Crystal record: Ti4CrWAl2Ga2 (Pm)

Ti4CrWAl2Ga2 was built from Ti2MoGa2 (P4/mbm) by replacing Mo by Cr, then replacing 50% of the Cr by W in an ordered pattern, then making a 4 + 4 superlattice of Ga and Al (100) planes.

How was it computed?
VASP relaxed the cell in PBEsol, with PBE PAW potentials (Al, Ti_sv, Cr_pv, Ga_d, W_sv), a 500 eV cutoff, Gaussian smearing of 0.1 eV. A copy was also relaxed with the machine-learned potential PET-OMat-S.

Computing times, on virtual CPUs of a shared Intel Xeon server
Method | k-points | One run
PBEsol (VASP) | 9×5×2 | 5.9 min on 16 CPUs
r2SCAN (VASP) | 9×5×2 | 9.7 min on 16 CPUs
PET-OMat-S | n/a | under 1 s on 1 CPU
One run is the wall time to compute the 20-atom cell from scratch, at fixed geometry with those k-points, plus any analysis of its bands, orbitals and charges, which differs between methods.

The spins were started parallel, and another order may lie lower.

Where are the atoms?
The crystal is monoclinic (Pm). Its primitive cell in POSCAR format:
Ti4CrWAl2Ga2
1.0
0 -3.383 0
-6.787 0 -0.004
-0.008 0 -13.5909
Ti Al Ga W Cr
8 4 4 2 2
Direct
0 0.6893 0.9247
0 0.699 0.4242
0 0.3013 0.5712
0 0.3095 0.0795
0 0.1567 0.8501
0 0.1478 0.3433
0 0.8521 0.6527
0 0.845 0.1535
0.5 0.8613 0.81
0.5 0.148 0.6916
0.5 0.3834 0.4255
0.5 0.6146 0.5728
0.5 0.8542 0.3077
0.5 0.1375 0.1901
0.5 0.3812 0.9324
0.5 0.6197 0.0703
0.5 0.9996 0.0005
0.5 0.0001 0.4993
0.5 0.5027 0.7545
0.5 0.4972 0.2463

What does the calculation predict?
Formation energy (eV/atom): PBEsol gives −0.216, PET-OMat-S gives −0.205
Spin moment per atom (μB): PBEsol gives 0.24
Volume per atom (Å³): PBEsol gives 15.60, PET-OMat-S gives 16.02
Bulk modulus (GPa): PET-OMat-S gives 114

It has no band gap in PBEsol, and the states at the Fermi level are mainly Ti d and Cr d. OFR2 in the program VASP has no result, as it failed a test of convergence. r2SCAN-L in the program VASP has no result, as it failed a test of convergence.

What is known of its stability?
At 0 K, PET-OMat-S finds no imaginary vibration in a supercell of 40 atoms.